Computed properties of Cs2SrMnI4Br2 (I4/mmm)

Cs2SrMnI4Br2 was modelled from Cs2SrMgBr6 (Fm-3m) by replacing Mg by Mn, then replacing 66.7% of the Br by I in an ordered pattern.

How was it computed?
HSE06: hybrid DFT (our DFT code), gave the structure
r2SCAN: meta-GGA DFT (our DFT code), relaxed for itself

Computing times, on virtual CPUs of a shared AMD EPYC server
Method | k-points | One run
HSE06 (our DFT code) | 4×4×4 | 58 s on 8 CPUs
r2SCAN (our DFT code) | 4×4×4 | 75 s on 2 CPUs
r2SCAN+rVV10 (our DFT code) | 4×4×4 | 56 s on 4 CPUs
TASK (GPAW) | 4×4×4 | not given
HSEsol (our DFT code) | 2×2×2 | 47 s on 2 CPUs
PBEsol+DMFT (w2dynamics) | 6×6×6 | not given
One run is the wall time to compute the 10-atom cell from scratch, at fixed geometry with those k-points, plus any analysis of its bands, orbitals and charges, which differs between methods. Semilocal runs correct the energies, forces and stresses of HSEsol (our DFT code) for a coarse k-mesh, and a single run's time leaves them out. DMFT's k-points and times are for primitive cells, which can have fewer atoms, and one run covers its bands and all the iterations of its loop.

A machine-learned potential finds that this structure, once disturbed, distorts and gains at least 9 meV per atom. Spin-orbit coupling is left out of the properties listed below, though the crystal holds I. The formation energy's elemental references include the Br2 molecule, the I2 molecule and antiferromagnetic fcc Mn. Bulk Cs2SrMnI4Br2 was computed with parallel spins. At its relaxed geometry under PBEsol, one antiparallel start ends within 15 meV per magnetic atom, so the true order is left open.

Where are the atoms?
The crystal is tetragonal (I4/mmm). Its primitive cell in POSCAR format:
Cs2SrMnI4Br2
1.0
0 5.626 6.1908
6.1908 0 6.1908
6.1908 5.626 0
Mn I Br Sr Cs
1 4 2 1 2
Direct
0.5 0.5 0.5
0.7384 0.2616 0.2616
0.2616 0.7384 0.7384
0.2616 0.2616 0.7384
0.7384 0.7384 0.2616
0.266 0.734 0.266
0.734 0.266 0.734
0 0 0
0.25 0.25 0.25
0.75 0.75 0.75

What does the calculation predict?
Property | HSE06 | r2SCAN
Band gap (eV) | 4.07 | 3.08
Formation energy (eV/atom) | −1.703 | −1.811
Spin moment per atom (μB) | 0.50 | 0.50
Volume per atom (Å³) | 43.12 | 42.60

LDA in the program VASP disagrees on the band gap, giving 1.60 eV. PBEsol in our DFT code disagrees on the band gap, giving 1.78 eV. Dynamical mean-field theory (PBEsol+DMFT in w2dynamics; U = 6.8 eV and J = 0.76 eV on Mn d; a static U of 3 eV on Br p and 3 eV on I p) describes the paramagnet at 600 K. Such results depend on U and J, and a gap is typically 0.6 eV off. The paramagnet is an insulator, whose states are 20% Mn d just below the gap and 6% just above. It has a gap of about 4.1 eV and unscreened d moments of up to 4.9 μB.

What is known of its stability?
At 0 K, HSE06 finds a vibration that is very soft or unstable.